Relaxed structures: FeVO4

In FeVO4, one Fe atom in 4 was replaced by Ti or Pb. All runs used one cell of 24 atoms, in which the atoms and the lattice relaxed.

FeVO4 (Pnc2), spin-polarized, not the ground state, relaxed in r2SCAN:
{"group": "Pnc2", "cell": {"a": 4.8, "b": 4.467, "c": 5.601}, "sites": [["Fe", "2a", 0, 0, 0.4953], ["O", "4c", 0.1889, 0.7152, 0.2807], ["O", "4c", 0.34, 0.2462, 0.5428], ["V", "2b", 0.5, 0, 0.8577]]}

FeVO4 (Pnc2), spin-polarized, not the ground state, relaxed in PBEsol:
{"group": "Pnc2", "cell": {"a": 4.785, "b": 4.444, "c": 5.555}, "sites": [["Fe", "2a", 0, 0, 0.9935], ["O", "4c", 0.1858, 0.2179, 0.282], ["O", "4c", 0.3401, 0.7434, 0.5439], ["V", "2b", 0.5, 0, 0.3546]]}

Ti substituting for Fe in FeVO4 (Pnc2), 1 in 4, spin-polarized, not the ground state, relaxed in r2SCAN:
24
Lattice="-4.8198 4.4758 0 4.812 4.4673 0 0.0039 -4.4716 -5.5732" pbc="T T T"
O 1.642 -1.117 -5.352
O -1.642 1.117 -5.352
O -3.193 -1.084 -5.34
O 3.193 1.084 -5.34
O -0.913 -0.964 -3.998
O -3.932 0.946 -4.023
O 0.913 0.964 -3.998
O -0.888 3.529 -4.023
V -2.393 -0.03 -3.582
V 2.393 0.03 -3.582
Fe -4.797 2.225 -2.817
Fe -0.023 2.251 -2.817
O -1.654 1.141 -2.558
O -3.165 3.335 -2.558
O 3.164 1.149 -2.53
O 1.648 3.318 -2.53
O 0.857 1.228 -1.179
O -0.922 3.194 -1.226
O 3.955 3.239 -1.179
O 0.914 5.749 -1.226
V -2.41 2.238 -0.829
V 2.406 2.234 -0.805
Ti 0 0 -0.01
Fe -0.004 4.472 -0.028

Ti substituting for Fe in FeVO4 (Pnc2), 1 in 4, spin-polarized, not the ground state, relaxed in PBEsol:
24
Lattice="-4.8046 4.4543 0 4.7943 4.4433 0 0.0051 -4.4488 -5.5354" pbc="T T T"
Ti -0.005 4.449 -5.533
O -3.179 -1.073 -5.304
O 1.644 -1.093 -5.314
O -1.644 1.093 -5.314
O 3.179 1.073 -5.304
O -0.893 -0.97 -3.967
O -3.93 0.955 -3.989
O 0.893 0.97 -3.967
O -0.875 3.499 -3.989
V -2.376 -0.026 -3.576
V 2.376 0.026 -3.576
Fe -4.787 2.207 -2.793
Fe -0.017 2.247 -2.793
O -1.649 1.148 -2.535
O 3.149 1.148 -2.518
O -3.155 3.306 -2.535
O 1.645 3.296 -2.518
O 0.856 1.227 -1.174
O -0.906 3.194 -1.205
O 3.939 3.216 -1.174
O 0.896 5.704 -1.205
V -2.402 2.227 -0.844
V 2.397 2.222 -0.813
Fe -0.005 4.449 -0.021

Pb substituting for Fe in FeVO4 (Pnc2), 1 in 4, spin-polarized, not the ground state, relaxed in r2SCAN:
24
Lattice="-4.8775 4.5256 0 4.9064 4.557 0 -0.0144 -4.5413 -5.6788" pbc="T T T"
O 1.67 -1.118 -5.482
O -1.67 1.118 -5.482
O -3.097 -1.145 -5.369
O 3.097 1.145 -5.369
O -0.893 -0.961 -4.071
O 0.893 0.961 -4.071
O -3.886 1.015 -4.023
O -0.991 3.511 -4.023
V -2.367 -0.044 -3.611
V 2.367 0.044 -3.611
Fe -4.844 2.21 -2.863
Fe -0.034 2.315 -2.863
O 3.228 1.132 -2.637
O 1.679 3.425 -2.637
O -1.633 1.123 -2.548
O -3.245 3.403 -2.548
O 0.981 1.384 -1.376
O 3.925 3.173 -1.376
O -0.905 3.215 -1.216
O 0.934 5.868 -1.216
V -2.439 2.263 -0.848
V 2.453 2.278 -0.819
Pb 0 0 -0.045
Fe 0.014 4.541 -0.042

Pb substituting for Fe in FeVO4 (Pnc2), 1 in 4, spin-polarized, not the ground state, relaxed in PBEsol:
24
Lattice="-4.8754 4.5047 0 4.8973 4.5284 0 -0.0109 -4.5166 -5.6429" pbc="T T T"
O 1.678 -1.103 -5.445
O -1.678 1.103 -5.445
O -3.077 -1.137 -5.332
O 3.077 1.137 -5.332
O -0.877 -0.963 -4.042
O -3.892 1.026 -3.986
O 0.877 0.963 -4.042
O -0.983 3.479 -3.986
V -2.352 -0.039 -3.601
V 2.352 0.039 -3.601
Fe -4.848 2.196 -2.848
Fe -0.027 2.308 -2.848
O 3.218 1.131 -2.619
O 1.679 3.397 -2.619
O -1.634 1.132 -2.525
O -3.241 3.372 -2.525
O 0.966 1.374 -1.382
O 3.931 3.155 -1.382
O -0.902 3.202 -1.199
O 0.924 5.831 -1.199
V -2.438 2.252 -0.855
V 2.449 2.264 -0.829
Pb 0 0 -0.037
Fe 0.011 4.517 -0.04
